Relaxed structures: MnZn4S5

Biaxial strain was applied to MnZn4S5 in the (11-20) plane. Positive strain is tensile. The atoms and the rest of the lattice relaxed, so that the only stress is the imposed one.

MnZn4S5 (P3m1), -0.8% biaxial strain in the (11-20) plane, spin-polarized, relaxed in PBE (VASP):
{"group": "Cm", "cell": {"a": 6.65, "b": 3.897, "c": 31.522, "beta": 90.0}, "sites": [["Mn", "2a", 0.0003, 0, 0.7979], ["Mn", "2a", 0.0004, 0, 0.001], ["S", "2a", 0.0019, 0, 0.7219], ["S", "2a", 0.002, 0, 0.9249], ["S", "2a", 0.002, 0, 0.5235], ["S", "2a", 0.0021, 0, 0.3255], ["S", "2a", 0.0021, 0, 0.1276], ["S", "2a", 0.1645, 0.5, 0.6225], ["S", "2a", 0.1645, 0.5, 0.2265], ["S", "2a", 0.1645, 0.5, 0.8258], ["S", "2a", 0.1645, 0.5, 0.4245], ["S", "2a", 0.1645, 0.5, 0.0288], ["Zn", "2a", 0.1668, 0.5, 0.6971], ["Zn", "2a", 0.1668, 0.5, 0.9003], ["Zn", "2a", 0.1669, 0.5, 0.4991], ["Zn", "2a", 0.1669, 0.5, 0.3012], ["Zn", "2a", 0.1669, 0.5, 0.1033], ["Zn", "2a", 0.4997, 0.5, 0.5982], ["Zn", "2a", 0.4997, 0.5, 0.2022], ["Zn", "2a", 0.4997, 0.5, 0.4002]]}

MnZn4S5 (P3m1), -1.6% biaxial strain in the (11-20) plane, spin-polarized, relaxed in PBE (VASP):
{"group": "Cm", "cell": {"a": 6.597, "b": 3.927, "c": 31.267, "beta": 90.0}, "sites": [["Mn", "2a", 0.0004, 0, 0.7981], ["Mn", "2a", 0.0005, 0, 0.0011], ["S", "2a", 0.0042, 0, 0.7218], ["S", "2a", 0.0044, 0, 0.5235], ["S", "2a", 0.0044, 0, 0.9247], ["S", "2a", 0.0045, 0, 0.3254], ["S", "2a", 0.0047, 0, 0.1273], ["S", "2a", 0.1618, 0.5, 0.6225], ["S", "2a", 0.1619, 0.5, 0.8256], ["S", "2a", 0.1619, 0.5, 0.4244], ["S", "2a", 0.162, 0.5, 0.2263], ["S", "2a", 0.162, 0.5, 0.0285], ["Zn", "2a", 0.167, 0.5, 0.6974], ["Zn", "2a", 0.1672, 0.5, 0.4993], ["Zn", "2a", 0.1673, 0.5, 0.9004], ["Zn", "2a", 0.1673, 0.5, 0.3013], ["Zn", "2a", 0.1675, 0.5, 0.1033], ["Zn", "2a", 0.4991, 0.5, 0.5984], ["Zn", "2a", 0.4991, 0.5, 0.4003], ["Zn", "2a", 0.4992, 0.5, 0.2022]]}

MnZn4S5 (P3m1), -2.4% biaxial strain in the (11-20) plane, spin-polarized, relaxed in PBE (VASP):
{"group": "Cm", "cell": {"a": 6.543, "b": 3.958, "c": 31.013, "beta": 90.0}, "sites": [["Mn", "2a", 0.0003, 0, 0.7984], ["Mn", "2a", 0.0005, 0, 0.0012], ["S", "2a", 0.0067, 0, 0.7218], ["S", "2a", 0.0071, 0, 0.5234], ["S", "2a", 0.0072, 0, 0.9246], ["S", "2a", 0.0073, 0, 0.3252], ["S", "2a", 0.0077, 0, 0.1271], ["S", "2a", 0.1588, 0.5, 0.8254], ["S", "2a", 0.1589, 0.5, 0.6224], ["S", "2a", 0.159, 0.5, 0.0282], ["S", "2a", 0.1592, 0.5, 0.4243], ["S", "2a", 0.1594, 0.5, 0.2261], ["Zn", "2a", 0.1673, 0.5, 0.6977], ["Zn", "2a", 0.1677, 0.5, 0.4995], ["Zn", "2a", 0.1679, 0.5, 0.3014], ["Zn", "2a", 0.1679, 0.5, 0.9005], ["Zn", "2a", 0.1683, 0.5, 0.1033], ["Zn", "2a", 0.4984, 0.5, 0.5986], ["Zn", "2a", 0.4986, 0.5, 0.4005], ["Zn", "2a", 0.4988, 0.5, 0.2023]]}

MnZn4S5 (P3m1), -2.4% biaxial strain in the (11-20) plane, other dimensions held, spin-polarized, relaxed in PBE (VASP):
{"group": "Cm", "cell": {"a": 6.543, "b": 3.87, "c": 31.013, "beta": 90.0}, "sites": [["Mn", "2a", 0.0001, 0, 0.0009], ["Mn", "2a", 0.0002, 0, 0.7978], ["S", "2a", 0.0036, 0, 0.5235], ["S", "2a", 0.0036, 0, 0.7217], ["S", "2a", 0.0037, 0, 0.3255], ["S", "2a", 0.0039, 0, 0.1275], ["S", "2a", 0.0039, 0, 0.9247], ["S", "2a", 0.1626, 0.5, 0.0287], ["S", "2a", 0.1626, 0.5, 0.8257], ["S", "2a", 0.1628, 0.5, 0.6224], ["S", "2a", 0.1628, 0.5, 0.4245], ["S", "2a", 0.1629, 0.5, 0.2265], ["Zn", "2a", 0.1669, 0.5, 0.4993], ["Zn", "2a", 0.167, 0.5, 0.6973], ["Zn", "2a", 0.1671, 0.5, 0.3013], ["Zn", "2a", 0.1673, 0.5, 0.1034], ["Zn", "2a", 0.1673, 0.5, 0.9004], ["Zn", "2a", 0.4994, 0.5, 0.4003], ["Zn", "2a", 0.4994, 0.5, 0.5983], ["Zn", "2a", 0.4995, 0.5, 0.2023]]}
